Relaxed structures: Ru3Ni2Al5

Biaxial strain was applied to Ru3Ni2Al5 in the (001) plane. Positive strain is tensile. Indices refer to the conventional cell of the ordered crystal (P2/m). On the cubic axes of the simpler crystal in which Ni and Ru aren't told apart, (001) is of the type {210}. The atoms and the rest of the lattice relaxed, so that the only stress is the imposed one.

Ru3Ni2Al5 (P2/m), -0.75% biaxial strain in the (001) plane, relaxed in r2SCAN (VASP):
{"group": "P2/m", "cell": {"a": 6.424, "b": 3.0, "c": 6.529, "beta": 90.45}, "sites": [["Al", "1a", 0, 0, 0], ["Al", "2m", 0.1994, 0, 0.602], ["Al", "2m", 0.4041, 0, 0.2002], ["Ni", "2n", 0.0992, 0.5, 0.3086], ["Ru", "1h", 0.5, 0.5, 0.5], ["Ru", "2n", 0.2875, 0.5, 0.9063]]}

Ru3Ni2Al5 (P2/m), -0.75% biaxial strain in the (001) plane, relaxed in PBEsol (Quantum ESPRESSO):
{"group": "P2/m", "cell": {"a": 6.412, "b": 2.997, "c": 6.52, "beta": 90.48}, "sites": [["Al", "1a", 0, 0, 0], ["Al", "2m", 0.1991, 0, 0.6016], ["Al", "2m", 0.4035, 0, 0.2003], ["Ni", "2n", 0.0993, 0.5, 0.3079], ["Ru", "1h", 0.5, 0.5, 0.5], ["Ru", "2n", 0.2881, 0.5, 0.9058]]}

Ru3Ni2Al5 (P2/m), +0.75% biaxial strain in the (001) plane, relaxed in r2SCAN (VASP):
{"group": "P2/m", "cell": {"a": 6.458, "b": 3.045, "c": 6.521, "beta": 90.47}, "sites": [["Al", "1a", 0, 0, 0], ["Al", "2m", 0.1998, 0, 0.4056], ["Al", "2m", 0.3989, 0, 0.7996], ["Ni", "2n", 0.3092, 0.5, 0.0981], ["Ru", "1h", 0.5, 0.5, 0.5], ["Ru", "2n", 0.0925, 0.5, 0.7136]]}

Ru3Ni2Al5 (P2/m), +0.75% biaxial strain in the (001) plane, relaxed in PBEsol (Quantum ESPRESSO):
{"group": "P2/m", "cell": {"a": 6.446, "b": 3.042, "c": 6.509, "beta": 90.44}, "sites": [["Al", "1a", 0, 0, 0], ["Al", "2m", 0.1999, 0, 0.405], ["Al", "2m", 0.3991, 0, 0.7998], ["Ni", "2n", 0.3089, 0.5, 0.0982], ["Ru", "1h", 0.5, 0.5, 0.5], ["Ru", "2n", 0.0928, 0.5, 0.7132]]}

Ru3Ni2Al5 (P2/m), +1.5% biaxial strain in the (001) plane, relaxed in r2SCAN (VASP):
{"group": "P2/m", "cell": {"a": 6.424, "b": 3.068, "c": 6.57, "beta": 90.52}, "sites": [["Al", "1a", 0, 0, 0], ["Al", "2m", 0.1996, 0, 0.4064], ["Al", "2m", 0.3993, 0, 0.7991], ["Ni", "2n", 0.3094, 0.5, 0.0975], ["Ru", "1h", 0.5, 0.5, 0.5], ["Ru", "2n", 0.0919, 0.5, 0.7142]]}

Ru3Ni2Al5 (P2/m), +1.5% biaxial strain in the (001) plane, relaxed in PBEsol (Quantum ESPRESSO):
{"group": "P2/m", "cell": {"a": 6.409, "b": 3.064, "c": 6.557, "beta": 90.47}, "sites": [["Al", "1a", 0, 0, 0], ["Al", "2m", 0.1996, 0, 0.4058], ["Al", "2m", 0.3996, 0, 0.7994], ["Ni", "2n", 0.3091, 0.5, 0.0975], ["Ru", "1h", 0.5, 0.5, 0.5], ["Ru", "2n", 0.0923, 0.5, 0.7138]]}

Ru3Ni2Al5 (P2/m), +1.5% biaxial strain in the (001) plane, other dimensions held, relaxed in r2SCAN (VASP):
{"group": "P2/m", "cell": {"a": 6.493, "b": 3.068, "c": 6.57, "beta": 90.46}, "sites": [["Al", "1a", 0, 0, 0], ["Al", "2m", 0.1996, 0, 0.4064], ["Al", "2m", 0.3985, 0, 0.7988], ["Ni", "2n", 0.3095, 0.5, 0.0979], ["Ru", "1h", 0.5, 0.5, 0.5], ["Ru", "2n", 0.0921, 0.5, 0.7139]]}

Ru3Ni2Al5 (P2/m), +1.5% biaxial strain in the (001) plane, other dimensions held, relaxed in PBEsol (Quantum ESPRESSO):
{"group": "P2/m", "cell": {"a": 6.483, "b": 3.064, "c": 6.557, "beta": 90.46}, "sites": [["Al", "1a", 0, 0, 0], ["Al", "2m", 0.1996, 0, 0.4058], ["Al", "2m", 0.3988, 0, 0.7991], ["Ni", "2n", 0.3091, 0.5, 0.0979], ["Ru", "1h", 0.5, 0.5, 0.5], ["Ru", "2n", 0.0925, 0.5, 0.7135]]}
